Computed properties of Ni3GeSe4 (Pc)

Ni3GeSe4 was modelled from Ni3GeSe4 (I-42m) by rearranging the Ni and Ge atoms into a pattern of space group Pc.

Our DFT code relaxed the cell in r2SCAN, with our DFT code's soft PAW datasets, plane waves to 500 eV, Gaussian smearing of 0.1 eV. That geometry also served for the hybrid HSE06 (our DFT code). A copy was also relaxed with PBEsol (our DFT code) and the machine-learned potential MACE-MPA-0.

Computing times, on virtual CPUs of a shared Intel Xeon server
Method | k-points | One run
r2SCAN (our DFT code) | 5×5×4 | 5.1 min on 2 CPUs
r2SCAN (VASP) | 5×5×4 | not given
PBEsol (our DFT code) | 5×5×4 | 3.8 min on 2 CPUs
r2SCAN (our DFT code, second run) | 5×5×4 | 3.2 min on 2 CPUs
HSE06 (our DFT code) | 5×5×4 | 6.7 min on 12 CPUs
MACE-MPA-0 | n/a | under 1 s on 1 CPU
PBEsol+DMFT (w2dynamics) | 6×6×4 | not given
One run is the wall time to compute the 16-atom cell from scratch, at fixed geometry with those k-points, plus any analysis of its bands, orbitals and charges, which differs between methods. DMFT's k-points and times are for primitive cells, which can have fewer atoms, and one run covers its bands and all the iterations of its loop.

The properties listed below are for a state with no moment on Ni. HSE06 tends to make a metal's bands too wide and its moments too large, so a GGA is often nearer to measurement. The density of states is a broadened average over interpolated bands, and can be 20% or more from the value at the Fermi level itself. The k-mesh alone can make changes of about 3% in the density of states, so its trend here is hardly resolved.

Monoclinic, Pc (No. 7), with a = 6.633 Å, b = 7.665 Å, c = 6.574 Å, β = 109.5°
Ni 2a (0.991, 0.130, 0.502), 2a (0.514, 0.367, 0.491), 2a (0.503, 0.129, 0.019)
Ge 2a (0.989, 0.636, 0.483)
Se 2a (0.134, 0.103, 0.871), 2a (0.600, 0.627, 0.364), 2a (0.628, 0.113, 0.386), 2a (0.142, 0.363, 0.385)

Property | r2SCAN | HSE06 | PBEsol | MACE-MPA-0
Formation energy (eV/atom) | −0.210 | n/a | −0.196 | −0.208
Volume per atom (Å³) | 19.69 | n/a | 19.27 | 19.79
Bulk modulus (GPa) | n/a | n/a | n/a | 72
Density of states within 0.4 eV of E_F (states/eV per atom) | 0.76 | 0.52 | 0.74 | n/a

It has no band gap in r2SCAN, and the states at the Fermi level are mainly Ni d. It has none in HSE06 either. Dynamical mean-field theory (PBEsol+DMFT in w2dynamics; U = 8.5 eV and J = 0.93 eV on Ni d; a static U of 3 eV on Se p) describes the paramagnet at 600 K. Such results depend on U and J, and some true Mott insulators stay metals. The paramagnet is a Fermi liquid. It has a mass enhancement of 1.9 and no large unscreened d moment.

At 0 K, PBEsol finds almost no stiffness against one strain. In r2SCAN another ordering, of space group Fmm2, lies 26 meV/atom lower.